Relaxed structures: TiW2

Films of TiW2 with (100) faces were cut to different thicknesses. Each has the bulk's composition, and bare surfaces. Indices refer to the conventional cell of the ordered crystal (C2/m). On the cubic axes of the simpler crystal in which Ti and W aren't told apart, (100) is of the type {211}. The in-plane lattice was held at the bulk's, and all atoms relaxed.

TiW2 (C2/m), relaxed in PBE:
{"group": "C2/m", "cell": {"a": 9.571, "b": 4.485, "c": 5.499, "beta": 125.0}, "sites": [["Ti", "4i", 0.1702, 0.5, 0.5824], ["W", "4i", 0.0092, 0, 0.7585], ["W", "4i", 0.1628, 0.5, 0.0772]]}

The (100) surface of TiW2 (C2/m), 3.9 Å film, relaxed in PBE:
6
Lattice="5.4989 0 0 0 4.4848 0 0 0 15.6694" pbc="T T F"
Ti 5.067 0 6.582
W 2.313 0 6.737
W 1.331 2.242 7.764
W 4.158 2.242 7.906
W 3.177 0 8.932
Ti 0.423 0 9.087

The (100) surface of TiW2 (C2/m), 7.8 Å film, relaxed in PBE:
12
Lattice="5.4989 0 0 0 4.4848 0 0 0 19.5897" pbc="T T F"
Ti 5.108 0 6.527
W 2.351 0 6.754
W 1.316 2.242 7.808
W 4.083 2.242 7.853
Ti 0.474 0 9.131
W 3.213 0 9.11
Ti 2.262 2.242 10.459
W 5.022 2.242 10.479
W 4.152 0 11.737
W 1.42 0 11.782
W 0.385 2.242 12.836
Ti 3.126 2.242 13.063

The (100) surface of TiW2 (C2/m), 11.8 Å film, relaxed in PBE:
18
Lattice="5.4989 0 0 0 4.4848 0 0 0 23.5101" pbc="T T F"
Ti 5.1 0 6.533
W 2.319 0 6.752
W 1.309 2.242 7.796
W 4.089 2.242 7.868
Ti 0.455 0 9.134
W 3.199 0 9.106
Ti 2.238 2.242 10.43
W 5.006 2.242 10.486
W 4.111 0 11.703
W 1.37 0 11.807
W 0.475 2.242 13.024
Ti 3.243 2.242 13.08
W 2.282 0 14.404
Ti 5.026 0 14.376
W 1.392 2.242 15.642
W 4.172 2.242 15.714
W 3.162 0 16.758
Ti 0.381 0 16.977

The (100) surface of TiW2 (C2/m), 15.7 Å film, relaxed in PBE:
24
Lattice="5.4989 0 0 0 4.4848 0 0 0 27.4304" pbc="T T F"
Ti 5.116 0 6.535
W 2.332 0 6.751
W 1.323 2.242 7.8
W 4.104 2.242 7.874
Ti 0.465 0 9.142
W 3.208 0 9.107
Ti 2.252 2.242 10.434
W 5.017 2.242 10.485
W 4.115 0 11.698
W 1.373 0 11.82
W 0.461 2.242 13.03
Ti 3.224 2.242 13.089
Ti 5.001 0 14.341
W 2.266 0 14.4
W 1.354 2.242 15.611
W 4.111 2.242 15.733
W 3.209 0 16.945
Ti 0.475 0 16.996
Ti 2.262 2.242 18.288
W 5.018 2.242 18.324
W 1.404 0 19.631
W 4.122 0 19.557
W 0.395 2.242 20.679
Ti 3.11 2.242 20.895
